Relaxed structures: InVC2

Biaxial strain was applied to InVC2 in the (11-20) plane. Positive strain is tensile. Indices refer to the conventional cell of the ordered crystal (R3m). The atoms and the rest of the lattice relaxed, so that the only stress is the imposed one.

InVC2 (R3m), relaxed in PBE (CP2K):
{"group": "R3m", "cell": {"a": 3.448, "c": 16.563}, "sites": [["C", "3a", 0, 0, 0.1397], ["C", "3a", 0, 0, 0.6095], ["In", "3a", 0, 0, 0.0003], ["V", "3a", 0, 0, 0.5006]]}

InVC2 (R3m), +1.5% biaxial strain in the (11-20) plane, relaxed in PBEsol (GPAW):
{"group": "Cm", "cell": {"a": 5.984, "b": 3.358, "c": 5.863, "beta": 109.89}, "sites": [["C", "2a", 0.3595, 0.5, 0.5841], ["C", "2a", 0.3887, 0, 0.1707], ["In", "2a", 0.0025, 0, 0.9981], ["V", "2a", 0.4993, 0, 0.4971]]}

InVC2 (R3m), +1.5% biaxial strain in the (11-20) plane, relaxed in PBE (CP2K):
{"group": "Cm", "cell": {"a": 6.061, "b": 3.403, "c": 5.957, "beta": 109.83}, "sites": [["C", "2a", 0.1105, 0.5, 0.8269], ["C", "2a", 0.1409, 0, 0.418], ["In", "2a", 0.4975, 0.5, 0.0014], ["V", "2a", 0.0011, 0.5, 0.5037]]}

InVC2 (R3m), +3% biaxial strain in the (11-20) plane, relaxed in PBEsol (GPAW):
{"group": "Cm", "cell": {"a": 6.073, "b": 3.317, "c": 5.95, "beta": 109.89}, "sites": [["C", "2a", 0.3584, 0.5, 0.585], ["C", "2a", 0.3877, 0, 0.1721], ["In", "2a", 0.0051, 0, 0.9977], ["V", "2a", 0.4988, 0, 0.4952]]}

InVC2 (R3m), +3% biaxial strain in the (11-20) plane, relaxed in PBE (CP2K):
{"group": "Cm", "cell": {"a": 6.151, "b": 3.364, "c": 6.045, "beta": 109.83}, "sites": [["C", "2a", 0.3581, 0.5, 0.5824], ["C", "2a", 0.3885, 0, 0.1746], ["In", "2a", 0.0051, 0, 0.9985], ["V", "2a", 0.4983, 0, 0.4946]]}

InVC2 (R3m), +4.5% biaxial strain in the (11-20) plane, relaxed in PBEsol (GPAW):
{"group": "Cm", "cell": {"a": 6.161, "b": 3.281, "c": 6.036, "beta": 109.89}, "sites": [["C", "2a", 0.3578, 0.5, 0.5853], ["C", "2a", 0.3867, 0, 0.1734], ["In", "2a", 0.0074, 0, 0.9979], ["V", "2a", 0.4982, 0, 0.4934]]}

InVC2 (R3m), +4.5% biaxial strain in the (11-20) plane, relaxed in PBE (CP2K):
{"group": "Cm", "cell": {"a": 6.24, "b": 3.33, "c": 6.133, "beta": 109.83}, "sites": [["C", "2a", 0.3576, 0.5, 0.5822], ["C", "2a", 0.3874, 0, 0.1759], ["In", "2a", 0.0073, 0, 0.999], ["V", "2a", 0.4977, 0, 0.4929]]}

InVC2 (R3m), +4.5% biaxial strain in the (11-20) plane, other dimensions held, relaxed in PBEsol (GPAW):
{"group": "Cm", "cell": {"a": 6.161, "b": 3.404, "c": 6.036, "beta": 109.89}, "sites": [["C", "2a", 0.3592, 0.5, 0.5824], ["C", "2a", 0.3884, 0, 0.1727], ["In", "2a", 0.0046, 0, 0.0012], ["V", "2a", 0.4979, 0, 0.4937]]}

InVC2 (R3m), +4.5% biaxial strain in the (11-20) plane, other dimensions held, relaxed in PBE (CP2K):
{"group": "Cm", "cell": {"a": 6.24, "b": 3.448, "c": 6.133, "beta": 109.83}, "sites": [["C", "2a", 0.1108, 0.5, 0.8246], ["C", "2a", 0.1414, 0, 0.4207], ["In", "2a", 0.4952, 0.5, 0.9978], ["V", "2a", 0.0026, 0.5, 0.5069]]}
